Relaxed structures: KAs4O6Cl

In KAs4O6Cl, every Cl atom was replaced by Br or I. Each began in the structure of KAs4O6Cl, and the atoms and the lattice relaxed within its symmetry.

KAs4O6Cl (P6/mmm), relaxed in HSE06 (VASP):
{"group": "P6/mmm", "cell": {"a": 5.26, "c": 9.16}, "sites": [["As", "4h", "1/3", "2/3", 0.2974], ["Cl", "1b", 0, 0, 0.5], ["K", "1a", 0, 0, 0], ["O", "6i", 0, 0.5, 0.1915]]}

KAs4O6Cl (P6/mmm), relaxed in SCAN+rVV10 (VASP):
{"group": "P6/mmm", "cell": {"a": 5.247, "c": 8.726}, "sites": [["As", "4h", "1/3", "2/3", 0.294], ["Cl", "1b", 0, 0, 0.5], ["K", "1a", 0, 0, 0], ["O", "6i", 0, 0.5, 0.1811]]}

KAs4O6Br (P6/mmm), relaxed in HSE06 (VASP):
{"group": "P6/mmm", "cell": {"a": 5.27, "c": 9.222}, "sites": [["As", "4h", "1/3", "2/3", 0.2945], ["Br", "1b", 0, 0, 0.5], ["K", "1a", 0, 0, 0], ["O", "6i", 0, 0.5, 0.1895]]}

KAs4O6Br (P6/mmm), relaxed in SCAN+rVV10 (VASP):
{"group": "P6/mmm", "cell": {"a": 5.263, "c": 8.801}, "sites": [["As", "4h", "1/3", "2/3", 0.2903], ["Br", "1b", 0, 0, 0.5], ["K", "1a", 0, 0, 0], ["O", "6i", 0, 0.5, 0.1785]]}

KAs4O6I (P6/mmm), relaxed in HSE06 (VASP):
{"group": "P6/mmm", "cell": {"a": 5.289, "c": 9.488}, "sites": [["As", "4h", "1/3", "2/3", 0.2862], ["I", "1b", 0, 0, 0.5], ["K", "1a", 0, 0, 0], ["O", "6i", 0, 0.5, 0.1842]]}

KAs4O6I (P6/mmm), relaxed in SCAN+rVV10 (VASP):
{"group": "P6/mmm", "cell": {"a": 5.289, "c": 9.01}, "sites": [["As", "4h", "1/3", "2/3", 0.2834], ["I", "1b", 0, 0, 0.5], ["K", "1a", 0, 0, 0], ["O", "6i", 0, 0.5, 0.1745]]}

KAs4O6Br (P6/mmm), held on the lattice of KAs4O6Cl, relaxed in HSE06 (VASP):
{"group": "P6/mmm", "cell": {"a": 5.259, "c": 9.138}, "sites": [["As", "4h", "1/3", "2/3", 0.2946], ["Br", "1b", 0, 0, 0.5], ["K", "1a", 0, 0, 0], ["O", "6i", 0, 0.5, 0.1884]]}

KAs4O6Br (P6/mmm), held on the lattice of KAs4O6Cl, relaxed in SCAN+rVV10 (VASP):
{"group": "P6/mmm", "cell": {"a": 5.248, "c": 8.728}, "sites": [["As", "4h", "1/3", "2/3", 0.2905], ["Br", "1b", 0, 0, 0.5], ["K", "1a", 0, 0, 0], ["O", "6i", 0, 0.5, 0.1776]]}
